Relaxed structures: C14H8S2

Hydrostatic pressure was applied to C14H8S2. The atoms and the lattice relaxed at each pressure.

C14H8S2 (P21/c), relaxed in HSE06+D3 (VASP):
{"group": "P2_1/c", "cell": {"a": 17.342, "b": 7.531, "c": 8.273, "beta": 93.61}, "sites": [["C", "4e", 0.0002, 0.2412, 0.0586], ["C", "4e", 0.0228, 0.0772, 0.9917], ["C", "4e", 0.0646, 0.7453, 0.857], ["C", "4e", 0.09, 0.0586, 0.9044], ["C", "4e", 0.1107, 0.6027, 0.3349], ["C", "4e", 0.1781, 0.5853, 0.2458], ["C", "4e", 0.2072, 0.0818, 0.7514], ["C", "4e", 0.2985, 0.0049, 0.1701], ["C", "4e", 0.365, 0.0599, 0.1084], ["C", "4e", 0.4073, 0.5023, 0.8771], ["C", "4e", 0.4289, 0.0551, 0.2257], ["C", "4e", 0.4394, 0.577, 0.1669], ["C", "4e", 0.4608, 0.5202, 0.0125], ["C", "4e", 0.4927, 0.5949, 0.2942], ["H", "4e", 0.0358, 0.1425, 0.543], ["H", "4e", 0.0805, 0.6195, 0.8052], ["H", "4e", 0.2027, 0.6921, 0.1786], ["H", "4e", 0.242, 0.5038, 0.6078], ["H", "4e", 0.2569, 0.1323, 0.694], ["H", "4e", 0.369, 0.102, 0.9842], ["H", "4e", 0.3794, 0.6085, 0.1834], ["H", "4e", 0.4753, 0.6394, 0.4108], ["S", "4e", 0.1543, 0.2233, 0.8628], ["S", "4e", 0.3105, 0.5519, 0.8709]]}

C14H8S2 (P21/c), relaxed in rVV10 (our DFT code):
{"group": "P2_1/c", "cell": {"a": 17.308, "b": 7.343, "c": 8.151, "beta": 93.79}, "sites": [["C", "4e", 0.0013, 0.249, 0.0607], ["C", "4e", 0.0236, 0.0796, 0.992], ["C", "4e", 0.0641, 0.7357, 0.853], ["C", "4e", 0.0909, 0.0586, 0.903], ["C", "4e", 0.111, 0.6082, 0.3306], ["C", "4e", 0.1784, 0.5912, 0.238], ["C", "4e", 0.2088, 0.0806, 0.7432], ["C", "4e", 0.2958, 0.0029, 0.1616], ["C", "4e", 0.3632, 0.0594, 0.0992], ["C", "4e", 0.4062, 0.5022, 0.8751], ["C", "4e", 0.4278, 0.0556, 0.2193], ["C", "4e", 0.4389, 0.5771, 0.1714], ["C", "4e", 0.4603, 0.5202, 0.0132], ["C", "4e", 0.4931, 0.5952, 0.3017], ["H", "4e", 0.0378, 0.1317, 0.5453], ["H", "4e", 0.0798, 0.6056, 0.7998], ["H", "4e", 0.202, 0.7016, 0.1679], ["H", "4e", 0.2388, 0.5064, 0.5979], ["H", "4e", 0.2585, 0.132, 0.6833], ["H", "4e", 0.3674, 0.1017, 0.9721], ["H", "4e", 0.3783, 0.6084, 0.1887], ["H", "4e", 0.4759, 0.6393, 0.4214], ["S", "4e", 0.1566, 0.2299, 0.8596], ["S", "4e", 0.3077, 0.555, 0.8693]]}

C14H8S2 (P21/c), at 2 GPa, relaxed in HSE06+D3 (VASP):
{"group": "P2_1/c", "cell": {"a": 16.65, "b": 7.183, "c": 7.931, "beta": 93.99}, "sites": [["C", "4e", 0.0004, 0.2471, 0.5592], ["C", "4e", 0.0236, 0.0807, 0.9908], ["C", "4e", 0.0661, 0.7322, 0.851], ["C", "4e", 0.0925, 0.0608, 0.8981], ["C", "4e", 0.1131, 0.6081, 0.3246], ["C", "4e", 0.1811, 0.5883, 0.2263], ["C", "4e", 0.211, 0.0872, 0.731], ["C", "4e", 0.2917, 0.5019, 0.6512], ["C", "4e", 0.3606, 0.0604, 0.0888], ["C", "4e", 0.4039, 0.5017, 0.8703], ["C", "4e", 0.4268, 0.0586, 0.2132], ["C", "4e", 0.4363, 0.5788, 0.1725], ["C", "4e", 0.4592, 0.5199, 0.0125], ["C", "4e", 0.4915, 0.5989, 0.306], ["H", "4e", 0.0374, 0.1256, 0.5407], ["H", "4e", 0.0826, 0.6, 0.7978], ["H", "4e", 0.205, 0.6984, 0.1521], ["H", "4e", 0.2333, 0.514, 0.5845], ["H", "4e", 0.2615, 0.1408, 0.6681], ["H", "4e", 0.3648, 0.1051, 0.9597], ["H", "4e", 0.3736, 0.6094, 0.1886], ["H", "4e", 0.4732, 0.6439, 0.4273], ["S", "4e", 0.1578, 0.2341, 0.8508], ["S", "4e", 0.3041, 0.5603, 0.8607]]}

C14H8S2 (P21/c), at 2 GPa, relaxed in rVV10 (our DFT code):
{"group": "P2_1/c", "cell": {"a": 16.747, "b": 7.103, "c": 7.878, "beta": 93.98}, "sites": [["C", "4e", 0.0012, 0.2426, 0.5612], ["C", "4e", 0.0241, 0.0822, 0.9913], ["C", "4e", 0.0658, 0.7269, 0.8486], ["C", "4e", 0.093, 0.0608, 0.8982], ["C", "4e", 0.1133, 0.6111, 0.3226], ["C", "4e", 0.1812, 0.5917, 0.2228], ["C", "4e", 0.2122, 0.0862, 0.7276], ["C", "4e", 0.2913, 0.5032, 0.6449], ["C", "4e", 0.3606, 0.0608, 0.0829], ["C", "4e", 0.4037, 0.5007, 0.8691], ["C", "4e", 0.4265, 0.06, 0.2092], ["C", "4e", 0.4361, 0.5783, 0.1753], ["C", "4e", 0.4589, 0.5196, 0.0129], ["C", "4e", 0.4916, 0.5995, 0.3106], ["H", "4e", 0.0387, 0.1196, 0.5436], ["H", "4e", 0.0822, 0.5924, 0.7943], ["H", "4e", 0.2044, 0.7036, 0.1467], ["H", "4e", 0.2329, 0.5159, 0.5774], ["H", "4e", 0.2628, 0.1403, 0.6641], ["H", "4e", 0.365, 0.1055, 0.9518], ["H", "4e", 0.3731, 0.6079, 0.1921], ["H", "4e", 0.4733, 0.6436, 0.4339], ["S", "4e", 0.1592, 0.2388, 0.8503], ["S", "4e", 0.3031, 0.5629, 0.8596]]}

C14H8S2 (P21/c), at 2 GPa, relaxed in r2SCAN+D3(BJ) (our DFT code):
{"group": "P2_1/c", "cell": {"a": 16.652, "b": 7.108, "c": 7.841, "beta": 94.13}, "sites": [["C", "4e", 0.0011, 0.2441, 0.5606], ["C", "4e", 0.0239, 0.0818, 0.9911], ["C", "4e", 0.0657, 0.7285, 0.8491], ["C", "4e", 0.0927, 0.0607, 0.898], ["C", "4e", 0.1131, 0.6105, 0.3229], ["C", "4e", 0.181, 0.5909, 0.2236], ["C", "4e", 0.2116, 0.0862, 0.7285], ["C", "4e", 0.2912, 0.5021, 0.6454], ["C", "4e", 0.3604, 0.061, 0.083], ["C", "4e", 0.4038, 0.5011, 0.8687], ["C", "4e", 0.4265, 0.0596, 0.209], ["C", "4e", 0.4361, 0.5791, 0.1746], ["C", "4e", 0.459, 0.5199, 0.0127], ["C", "4e", 0.4917, 0.5998, 0.31], ["H", "4e", 0.0386, 0.1221, 0.543], ["H", "4e", 0.0819, 0.595, 0.7948], ["H", "4e", 0.2044, 0.7021, 0.1482], ["H", "4e", 0.2327, 0.5142, 0.5781], ["H", "4e", 0.262, 0.1402, 0.665], ["H", "4e", 0.3646, 0.1056, 0.9522], ["H", "4e", 0.3733, 0.6095, 0.1905], ["H", "4e", 0.4734, 0.6444, 0.4328], ["S", "4e", 0.1585, 0.2368, 0.85], ["S", "4e", 0.3034, 0.5614, 0.8589]]}

C14H8S2 (P21/c), at 4 GPa, relaxed in HSE06+D3 (VASP):
{"group": "P2_1/c", "cell": {"a": 16.307, "b": 7.001, "c": 7.746, "beta": 94.26}, "sites": [["C", "4e", 0.001, 0.2406, 0.5595], ["C", "4e", 0.0241, 0.0824, 0.9902], ["C", "4e", 0.0663, 0.7245, 0.8479], ["C", "4e", 0.0937, 0.0613, 0.8946], ["C", "4e", 0.1138, 0.6119, 0.3187], ["C", "4e", 0.1819, 0.5911, 0.2153], ["C", "4e", 0.2126, 0.0887, 0.7201], ["C", "4e", 0.2891, 0.505, 0.6383], ["C", "4e", 0.3592, 0.0623, 0.0766], ["C", "4e", 0.4023, 0.5, 0.8656], ["C", "4e", 0.4261, 0.0622, 0.2057], ["C", "4e", 0.4342, 0.5793, 0.1748], ["C", "4e", 0.4582, 0.5196, 0.0119], ["C", "4e", 0.4903, 0.6019, 0.3121], ["H", "4e", 0.0388, 0.1167, 0.5393], ["H", "4e", 0.083, 0.5886, 0.7943], ["H", "4e", 0.2049, 0.7026, 0.1366], ["H", "4e", 0.2298, 0.5193, 0.5685], ["H", "4e", 0.2636, 0.1437, 0.6548], ["H", "4e", 0.3636, 0.1087, 0.9448], ["H", "4e", 0.37, 0.6086, 0.1903], ["H", "4e", 0.4712, 0.6466, 0.4359], ["S", "4e", 0.1595, 0.2389, 0.8443], ["S", "4e", 0.3012, 0.5648, 0.8526]]}

C14H8S2 (P21/c), at 4 GPa, relaxed in rVV10 (our DFT code):
{"group": "P2_1/c", "cell": {"a": 16.408, "b": 6.967, "c": 7.728, "beta": 94.16}, "sites": [["C", "4e", 0.0017, 0.2377, 0.5613], ["C", "4e", 0.0246, 0.0834, 0.9908], ["C", "4e", 0.066, 0.721, 0.8455], ["C", "4e", 0.0941, 0.0612, 0.8947], ["C", "4e", 0.114, 0.614, 0.3168], ["C", "4e", 0.1818, 0.5934, 0.2119], ["C", "4e", 0.2135, 0.0878, 0.7166], ["C", "4e", 0.2892, 0.5061, 0.6338], ["C", "4e", 0.3594, 0.0638, 0.073], ["C", "4e", 0.4023, 0.0011, 0.3651], ["C", "4e", 0.4261, 0.0645, 0.2033], ["C", "4e", 0.4339, 0.5793, 0.1767], ["C", "4e", 0.458, 0.5191, 0.0123], ["C", "4e", 0.4903, 0.6034, 0.315], ["H", "4e", 0.04, 0.113, 0.5419], ["H", "4e", 0.0826, 0.5837, 0.7907], ["H", "4e", 0.2041, 0.706, 0.1313], ["H", "4e", 0.2299, 0.521, 0.5636], ["H", "4e", 0.2646, 0.143, 0.6506], ["H", "4e", 0.3641, 0.1111, 0.9401], ["H", "4e", 0.3695, 0.6073, 0.1926], ["H", "4e", 0.4711, 0.6473, 0.4401], ["S", "4e", 0.1607, 0.2426, 0.8437], ["S", "4e", 0.3007, 0.5685, 0.852]]}

C14H8S2 (P21/c), at 4 GPa, relaxed in r2SCAN+D3(BJ) (our DFT code):
{"group": "P2_1/c", "cell": {"a": 16.318, "b": 6.959, "c": 7.683, "beta": 94.25}, "sites": [["C", "4e", 0.0017, 0.2389, 0.5607], ["C", "4e", 0.0245, 0.083, 0.9907], ["C", "4e", 0.0659, 0.7221, 0.8459], ["C", "4e", 0.0939, 0.0609, 0.8944], ["C", "4e", 0.1139, 0.6137, 0.3172], ["C", "4e", 0.1818, 0.5932, 0.2128], ["C", "4e", 0.2131, 0.0876, 0.7173], ["C", "4e", 0.289, 0.5049, 0.6345], ["C", "4e", 0.3592, 0.0636, 0.073], ["C", "4e", 0.4024, 0.0006, 0.3648], ["C", "4e", 0.4261, 0.0637, 0.203], ["C", "4e", 0.4341, 0.5799, 0.1762], ["C", "4e", 0.4581, 0.5196, 0.0122], ["C", "4e", 0.4904, 0.6035, 0.3148], ["H", "4e", 0.04, 0.115, 0.5413], ["H", "4e", 0.0823, 0.5856, 0.7911], ["H", "4e", 0.2045, 0.7053, 0.133], ["H", "4e", 0.2297, 0.5191, 0.5645], ["H", "4e", 0.264, 0.1428, 0.6513], ["H", "4e", 0.3637, 0.1106, 0.9402], ["H", "4e", 0.3698, 0.6088, 0.1914], ["H", "4e", 0.4713, 0.6478, 0.4397], ["S", "4e", 0.1601, 0.2407, 0.8434], ["S", "4e", 0.3009, 0.5664, 0.852]]}

C14H8S2 (P21/c), at 8 GPa, relaxed in HSE06+D3 (VASP):
{"group": "P2_1/c", "cell": {"a": 15.899, "b": 6.779, "c": 7.514, "beta": 94.35}, "sites": [["C", "4e", 0.0024, 0.2329, 0.5609], ["C", "4e", 0.025, 0.0842, 0.99], ["C", "4e", 0.066, 0.7145, 0.8428], ["C", "4e", 0.0954, 0.0611, 0.8902], ["C", "4e", 0.1146, 0.6176, 0.3108], ["C", "4e", 0.1827, 0.5956, 0.2004], ["C", "4e", 0.2147, 0.0893, 0.7057], ["C", "4e", 0.2868, 0.5077, 0.6234], ["C", "4e", 0.358, 0.067, 0.0626], ["C", "4e", 0.4006, 0.0031, 0.3603], ["C", "4e", 0.4257, 0.069, 0.1971], ["C", "4e", 0.4314, 0.5804, 0.1777], ["C", "4e", 0.4571, 0.5186, 0.0115], ["C", "4e", 0.4884, 0.607, 0.3194], ["H", "4e", 0.0417, 0.1066, 0.539], ["H", "4e", 0.0826, 0.574, 0.788], ["H", "4e", 0.2044, 0.7088, 0.1157], ["H", "4e", 0.2265, 0.5245, 0.5501], ["H", "4e", 0.2665, 0.1458, 0.6371], ["H", "4e", 0.3628, 0.1167, 0.9276], ["H", "4e", 0.3653, 0.6071, 0.1923], ["H", "4e", 0.4682, 0.6507, 0.4465], ["S", "4e", 0.1618, 0.244, 0.8357], ["S", "4e", 0.2983, 0.5707, 0.8435]]}

C14H8S2 (P21/c), at 8 GPa, relaxed in r2SCAN+D3(BJ) (our DFT code):
{"group": "P2_1/c", "cell": {"a": 15.9, "b": 6.765, "c": 7.486, "beta": 94.38}, "sites": [["C", "4e", 0.0029, 0.232, 0.5616], ["C", "4e", 0.0253, 0.0846, 0.9903], ["C", "4e", 0.0658, 0.7134, 0.8416], ["C", "4e", 0.0955, 0.0608, 0.8902], ["C", "4e", 0.1146, 0.6184, 0.3095], ["C", "4e", 0.1825, 0.5967, 0.1987], ["C", "4e", 0.2152, 0.0884, 0.7038], ["C", "4e", 0.2867, 0.508, 0.6202], ["C", "4e", 0.358, 0.0686, 0.0601], ["C", "4e", 0.4007, 0.004, 0.3598], ["C", "4e", 0.4258, 0.0708, 0.1956], ["C", "4e", 0.4312, 0.581, 0.1782], ["C", "4e", 0.4569, 0.5181, 0.0117], ["C", "4e", 0.4883, 0.6086, 0.3207], ["H", "4e", 0.0426, 0.1061, 0.5401], ["H", "4e", 0.0822, 0.5727, 0.7861], ["H", "4e", 0.2038, 0.7099, 0.1129], ["H", "4e", 0.2264, 0.5247, 0.547], ["H", "4e", 0.2671, 0.1448, 0.6355], ["H", "4e", 0.3629, 0.1191, 0.9248], ["H", "4e", 0.3649, 0.6072, 0.1923], ["H", "4e", 0.4681, 0.652, 0.4483], ["S", "4e", 0.1624, 0.2453, 0.8352], ["S", "4e", 0.298, 0.5729, 0.8425]]}
